Relaxed structures: PdTe

In PdTe, one Pd atom in 16 was replaced by Ag, In or Au. All runs used one cell of 32 atoms, in which the atoms and the lattice relaxed.

Ag substituting for Pd in PdTe (P63/mmc), 1 in 16, relaxed in r2SCAN (VASP):
{"group": "P-3m1", "cell": {"a": 8.399, "c": 11.507}, "sites": [["Ag", "1a", 0, 0, 0], ["Pd", "1b", 0, 0, 0.5], ["Pd", "2c", 0, 0, 0.2458], ["Pd", "3e", 0, 0.5, 0], ["Pd", "3f", 0, 0.5, 0.5], ["Pd", "6i", 0, 0.5, 0.748], ["Te", "2d", "1/3", "2/3", 0.3859], ["Te", "2d", "1/3", "2/3", 0.8768], ["Te", "6i", 0.1661, 0.3321, 0.6277], ["Te", "6i", 0.1721, 0.3442, 0.1306]]}

Ag substituting for Pd in PdTe (P63/mmc), 1 in 16, relaxed in PBEsol (VASP):
{"group": "P-3m1", "cell": {"a": 8.347, "c": 11.244}, "sites": [["Ag", "1a", 0, 0, 0], ["Pd", "1b", 0, 0, 0.5], ["Pd", "2c", 0, 0, 0.2464], ["Pd", "3e", 0, 0.5, 0], ["Pd", "3f", 0, 0.5, 0.5], ["Pd", "6i", 0, 0.5, 0.2517], ["Te", "2d", "1/3", "2/3", 0.3826], ["Te", "2d", "1/3", "2/3", 0.8754], ["Te", "6i", 0.1662, 0.3323, 0.6265], ["Te", "6i", 0.1715, 0.343, 0.1298]]}

In substituting for Pd in PdTe (P63/mmc), 1 in 16, relaxed in r2SCAN (VASP):
{"group": "P-3m1", "cell": {"a": 8.458, "c": 11.488}, "sites": [["In", "1a", 0, 0, 0], ["Pd", "1b", 0, 0, 0.5], ["Pd", "2c", 0, 0, 0.2445], ["Pd", "3e", 0, 0.5, 0], ["Pd", "3f", 0, 0.5, 0.5], ["Pd", "6i", 0.0075, 0.5037, 0.7474], ["Te", "2d", "1/3", "2/3", 0.3904], ["Te", "2d", "1/3", "2/3", 0.8771], ["Te", "6i", 0.1658, 0.3316, 0.6266], ["Te", "6i", 0.1756, 0.3513, 0.1328]]}

In substituting for Pd in PdTe (P63/mmc), 1 in 16, relaxed in PBEsol (VASP):
{"group": "P-3m1", "cell": {"a": 8.408, "c": 11.223}, "sites": [["In", "1a", 0, 0, 0], ["Pd", "1b", 0, 0, 0.5], ["Pd", "2c", 0, 0, 0.2447], ["Pd", "3e", 0, 0.5, 0], ["Pd", "3f", 0, 0.5, 0.5], ["Pd", "6i", 0.0058, 0.5029, 0.7475], ["Te", "2d", "1/3", "2/3", 0.3881], ["Te", "2d", "1/3", "2/3", 0.8764], ["Te", "6i", 0.1659, 0.3318, 0.626], ["Te", "6i", 0.176, 0.352, 0.1335]]}

Au substituting for Pd in PdTe (P63/mmc), 1 in 16, relaxed in r2SCAN (VASP):
{"group": "P-3m1", "cell": {"a": 8.403, "c": 11.483}, "sites": [["Au", "1a", 0, 0, 0], ["Pd", "1b", 0, 0, 0.5], ["Pd", "2c", 0, 0, 0.2472], ["Pd", "3e", 0, 0.5, 0], ["Pd", "3f", 0, 0.5, 0.5], ["Pd", "6i", 0.0001, 0.5001, 0.2516], ["Te", "2d", "1/3", "2/3", 0.3811], ["Te", "2d", "1/3", "2/3", 0.8749], ["Te", "6i", 0.1662, 0.3324, 0.6262], ["Te", "6i", 0.1714, 0.3429, 0.1289]]}

Au substituting for Pd in PdTe (P63/mmc), 1 in 16, relaxed in PBEsol (VASP):
{"group": "P-3m1", "cell": {"a": 8.353, "c": 11.228}, "sites": [["Au", "1a", 0, 0, 0], ["Pd", "1b", 0, 0, 0.5], ["Pd", "2c", 0, 0, 0.2476], ["Pd", "3e", 0, 0.5, 0], ["Pd", "3f", 0, 0.5, 0.5], ["Pd", "6i", 0.0003, 0.5002, 0.7486], ["Te", "2d", "1/3", "2/3", 0.38], ["Te", "2d", "1/3", "2/3", 0.8749], ["Te", "6i", 0.1663, 0.3325, 0.6257], ["Te", "6i", 0.1712, 0.3425, 0.129]]}
